Relaxed structures: CaLa5

Films of CaLa5 with (010) faces were cut to different thicknesses. Each has the bulk's composition, and bare surfaces. Indices refer to the conventional cell of the ordered crystal (C2/m). On the cubic axes of the simpler crystal in which Ca and La aren't told apart, (010) is of the type {110}. The in-plane lattice was held at the bulk's, and all atoms relaxed.

The (010) surface of CaLa5 (C2/m), 3.8 Å film, relaxed in PBE (VASP):
12
Lattice="18.4761 -0.0097 0 -0.0148 6.5548 0 0 0 14.8753" pbc="T T F"
Ca -0.007 3.277 6.044
La 3.344 0.912 6.723
La 15.117 5.633 6.723
La 12.266 1.076 6.8
La 9.231 3.273 6.781
La 6.195 5.469 6.8
La 0 0 8.095
La 15.441 2.187 8.075
La 3.02 4.358 8.075
La 5.886 2.361 8.152
La 12.575 4.184 8.152
Ca 9.238 -0.005 8.831

The (010) surface of CaLa5 (C2/m), 5.6 Å film, relaxed in PBE (VASP):
18
Lattice="18.4761 -0.0097 0 -0.0148 6.5548 0 0 0 16.7505" pbc="T T F"
Ca -0.007 3.277 6.399
La 3.188 0.839 6.609
La 12.453 1.33 6.584
La 6.008 5.215 6.584
La 15.274 5.706 6.609
La 9.231 3.273 6.655
La 0 0 8.375
Ca 9.238 -0.005 8.375
La 6.154 2.158 8.375
La 15.343 2.485 8.375
La 3.118 4.06 8.375
La 12.308 4.387 8.375
La 3.188 0.839 10.141
La 9.231 3.273 10.095
La 15.274 5.706 10.141
La 12.453 1.33 10.166
La 6.008 5.215 10.166
Ca -0.007 3.277 10.351

The (010) surface of CaLa5 (C2/m), 7.5 Å film, relaxed in PBE (VASP):
24
Lattice="18.4761 -0.0097 0 -0.0148 6.5548 0 0 0 18.6258" pbc="T T F"
Ca -0.007 3.277 6.375
La 3.179 0.975 6.615
La 12.385 1.183 6.618
La 9.231 3.273 6.602
La 6.077 5.362 6.618
La 15.282 5.57 6.615
Ca 9.238 -0.005 8.426
La 15.307 2.22 8.415
La 3.154 4.325 8.415
La 0 0 8.507
La 6.166 2.234 8.513
La 12.296 4.312 8.513
La 3.065 1.039 10.113
La 9.231 3.273 10.118
La 15.396 5.506 10.113
La 12.4 1.043 10.211
Ca -0.007 3.277 10.2
La 6.061 5.502 10.211
La 0 0 12.024
La 15.322 2.08 12.007
La 6.051 2.297 12.011
La 12.41 4.248 12.011
La 3.139 4.465 12.007
Ca 9.238 -0.005 12.251
